Relaxed structures: WSe2

Shear strain was applied to WSe2 between [11-20] and [0001]. The strain is the decrease of the right angle between them, in hundredths of a radian. Only the atoms relaxed in the strained cells.

WSe2 (P63/mmc), relaxed in optB88-vdW (VASP):
{"group": "P6_3/mmc", "cell": {"a": 3.328, "c": 13.224}, "sites": [["Se", "4f", "1/3", "2/3", 0.6226], ["W", "2c", "1/3", "2/3", 0.25]]}

WSe2 (P63/mmc), +1.5% shear strain between [11-20] and [0001], relaxed in r2SCAN+D3(BJ) (our DFT code):
{"group": "C2/c", "cell": {"a": 3.297, "b": 5.711, "c": 13.078, "beta": 90.86}, "sites": [["Se", "8f", 0.0072, 0.3338, 0.3772], ["W", "4e", 0, 0.3329, 0.75]]}

WSe2 (P63/mmc), +1.5% shear strain between [11-20] and [0001], relaxed in rVV10 (our DFT code):
{"group": "C2/c", "cell": {"a": 3.352, "b": 5.805, "c": 13.186, "beta": 90.86}, "sites": [["Se", "8f", 0.0072, 0.3339, 0.3787], ["W", "4e", 0, 0.3327, 0.75]]}

WSe2 (P63/mmc), +1.5% shear strain between [11-20] and [0001], relaxed in optB88-vdW (VASP):
{"group": "C2/c", "cell": {"a": 3.328, "b": 5.764, "c": 13.225, "beta": 90.86}, "sites": [["Se", "8f", 0.0073, 0.3339, 0.3774], ["W", "4e", 0, 0.3327, 0.75]]}

WSe2 (P63/mmc), +3% shear strain between [11-20] and [0001], relaxed in r2SCAN+D3(BJ) (our DFT code):
{"group": "C2/c", "cell": {"a": 3.298, "b": 5.711, "c": 13.079, "beta": 91.72}, "sites": [["Se", "8f", 0.0144, 0.3357, 0.3773], ["W", "4e", 0, 0.331, 0.75]]}

WSe2 (P63/mmc), +3% shear strain between [11-20] and [0001], relaxed in rVV10 (our DFT code):
{"group": "C2/c", "cell": {"a": 3.352, "b": 5.805, "c": 13.187, "beta": 91.72}, "sites": [["Se", "8f", 0.0145, 0.3357, 0.3787], ["W", "4e", 0, 0.331, 0.75]]}

WSe2 (P63/mmc), +3% shear strain between [11-20] and [0001], relaxed in optB88-vdW (VASP):
{"group": "C2/c", "cell": {"a": 3.328, "b": 5.764, "c": 13.226, "beta": 91.72}, "sites": [["Se", "8f", 0.0146, 0.3358, 0.3775], ["W", "4e", 0, 0.3309, 0.75]]}

WSe2 (P63/mmc), +4.5% shear strain between [11-20] and [0001], relaxed in r2SCAN+D3(BJ) (our DFT code):
{"group": "C2/c", "cell": {"a": 3.298, "b": 5.711, "c": 13.081, "beta": 92.58}, "sites": [["Se", "8f", 0.0217, 0.3386, 0.3773], ["W", "4e", 0, 0.3281, 0.75]]}

WSe2 (P63/mmc), +4.5% shear strain between [11-20] and [0001], relaxed in rVV10 (our DFT code):
{"group": "C2/c", "cell": {"a": 3.352, "b": 5.805, "c": 13.189, "beta": 92.58}, "sites": [["Se", "8f", 0.0218, 0.3386, 0.3787], ["W", "4e", 0, 0.3281, 0.75]]}

WSe2 (P63/mmc), +4.5% shear strain between [11-20] and [0001], relaxed in optB88-vdW (VASP):
{"group": "C2/c", "cell": {"a": 3.329, "b": 5.764, "c": 13.227, "beta": 92.58}, "sites": [["Se", "8f", 0.0219, 0.3388, 0.3775], ["W", "4e", 0, 0.3279, 0.75]]}

WSe2 (P63/mmc), +4.5% shear strain between [11-20] and [0001], relaxed in r2SCAN+rVV10 (VASP):
{"group": "C2/c", "cell": {"a": 3.299, "b": 5.713, "c": 13.167, "beta": 92.58}, "sites": [["Se", "8f", 0.0218, 0.3385, 0.3765], ["W", "4e", 0, 0.3281, 0.75]]}
